Relaxed structures: MoRu3Ni4

One point defect at a time was put into MoRu3Ni4: Ru vacancy (next to 3 Mo, 3 Ni and 6 Ru); B interstitial. The perfect cell has 24 atoms. Its lattice was held, and the atoms relaxed.

MoRu3Ni4 (Cm), relaxed in r2SCAN:
{"group": "Cm", "cell": {"a": 9.518, "b": 2.664, "c": 8.934, "beta": 119.27}, "sites": [["Mo", "2a", 0.374, 0.5, 0.2705], ["Ni", "2a", 0.1219, 0, 0.724], ["Ni", "2a", 0.3707, 0, 0.0138], ["Ni", "2a", 0.3719, 0.5, 0.7781], ["Ni", "2a", 0.3793, 0, 0.5314], ["Ru", "2a", 0.1222, 0.5, 0.9664], ["Ru", "2a", 0.1237, 0, 0.2268], ["Ru", "2a", 0.1363, 0.5, 0.4891]]}

MoRu3Ni4 (Cm), relaxed in PBEsol:
{"group": "Cm", "cell": {"a": 9.491, "b": 2.648, "c": 8.904, "beta": 119.18}, "sites": [["Mo", "2a", 0.3742, 0.5, 0.2709], ["Ni", "2a", 0.1224, 0, 0.7247], ["Ni", "2a", 0.3708, 0, 0.0142], ["Ni", "2a", 0.3721, 0.5, 0.7775], ["Ni", "2a", 0.3792, 0, 0.5305], ["Ru", "2a", 0.122, 0.5, 0.9669], ["Ru", "2a", 0.1236, 0, 0.2268], ["Ru", "2a", 0.1357, 0.5, 0.4886]]}

A neutral Ru vacancy (next to 3 Mo, 3 Ni and 6 Ru) in MoRu3Ni4 (Cm), 24-atom cell, relaxed in r2SCAN:
23
Lattice="4.7591 3.9964 0.0141 -4.7591 3.9964 -0.0141 0.3685 3.9964 7.7946" pbc="T T T"
Ni -1.268 1.348 0.131
Ni -1.281 3.996 0.083
Ni -1.268 6.645 0.131
Ru 0.155 2.714 1.78
Ru 0.155 5.279 1.78
Mo 2.544 3.996 2.09
Mo -2.508 5.289 2.086
Mo 2.251 6.7 2.1
Ru -0.903 3.996 3.831
Ru 3.93 5.31 3.777
Ru -0.829 6.679 3.763
Ni 1.268 5.298 4.131
Ni -3.491 6.691 4.117
Ni 1.286 7.993 4.187
Ni -2.001 5.42 5.647
Ni -2.017 7.993 5.635
Ni 2.758 6.569 5.661
Ni 0.115 3.996 6.088
Ni 0.146 6.674 6.051
Ni 0.146 9.312 6.051
Ru 1.717 7.993 7.52
Ru 1.668 5.314 7.562
Ru 1.668 10.672 7.562

A neutral Ru vacancy (next to 3 Mo, 3 Ni and 6 Ru) in MoRu3Ni4 (Cm), 24-atom cell, relaxed in PBEsol:
23
Lattice="4.7454 3.9725 0.0185 -4.7454 3.9725 -0.0185 0.3747 3.9725 7.7758" pbc="T T T"
Ni -1.267 1.34 0.13
Ni -1.28 3.973 0.087
Ni -1.267 6.605 0.13
Ru 0.155 2.693 1.775
Ru 0.155 5.252 1.775
Mo 2.528 3.973 2.087
Mo -2.493 5.259 2.083
Mo 2.253 6.659 2.102
Ru -0.899 3.973 3.814
Ru 3.921 5.278 3.77
Ru -0.824 6.64 3.752
Ni 1.274 5.268 4.116
Ni -3.472 6.65 4.097
Ni 1.289 7.945 4.175
Ni -1.99 5.383 5.635
Ni -2.005 7.945 5.624
Ni 2.755 6.534 5.654
Ni 0.155 6.632 6.032
Ni 0.155 9.258 6.032
Ni 0.125 3.973 6.065
Ru 1.666 5.282 7.549
Ru 1.712 7.945 7.511
Ru 1.666 10.608 7.549

A neutral B interstitial in MoRu3Ni4 (Cm), 24-atom cell, relaxed in r2SCAN:
25
Lattice="4.7591 3.9964 0.0141 -4.7591 3.9964 -0.0141 0.3685 3.9964 7.7946" pbc="T T T"
Ni -1.283 1.332 0.194
Ni -1.322 3.771 0.185
Ni -1.322 6.886 0.185
Ru 0.211 2.636 1.865
Ru 0.23 5.329 1.944
Ru 0.211 8.021 1.865
Mo 2.378 3.979 2.215
Mo -2.361 5.329 2.189
Mo 2.378 6.678 2.215
Ru 3.88 5.328 3.844
Ru -0.82 3.989 3.892
Ru -0.82 6.668 3.892
Ni -3.438 6.667 4.201
Ni 1.321 7.987 4.215
Ni 1.325 5.328 4.271
Ni -1.98 5.329 5.715
Ni 2.766 6.669 5.733
Ni -1.993 7.984 5.718
Ni 0.188 9.325 5.943
Ni 0.157 4.043 6.12
Ni 0.157 6.614 6.12
Ru 1.723 5.329 7.62
Ru 1.67 7.972 7.582
Ru 1.67 10.678 7.582
B 0.046 9.325 7.792

A neutral B interstitial in MoRu3Ni4 (Cm), 24-atom cell, relaxed in PBEsol:
25
Lattice="4.7454 3.9725 0.0185 -4.7454 3.9725 -0.0185 0.3747 3.9725 7.7758" pbc="T T T"
Ni -1.279 1.324 0.194
Ni -1.325 3.747 0.187
Ni -1.325 6.846 0.187
Ru 0.21 2.623 1.859
Ru 0.231 5.297 1.94
Ru 0.21 7.971 1.859
Mo 2.375 3.958 2.214
Mo -2.351 5.297 2.182
Mo 2.375 6.635 2.214
Ru 3.876 5.297 3.839
Ru -0.818 3.966 3.878
Ru -0.818 6.628 3.878
Ni -3.423 6.628 4.18
Ni 1.323 7.938 4.198
Ni 1.327 5.297 4.253
Ni -1.967 5.297 5.704
Ni 2.767 6.627 5.726
Ni -1.978 7.939 5.707
Ni 0.202 9.269 5.925
Ni 0.167 4.017 6.101
Ni 0.167 6.576 6.101
Ru 1.723 5.297 7.608
Ru 1.668 7.924 7.571
Ru 1.668 10.615 7.571
B 0.051 9.269 7.772
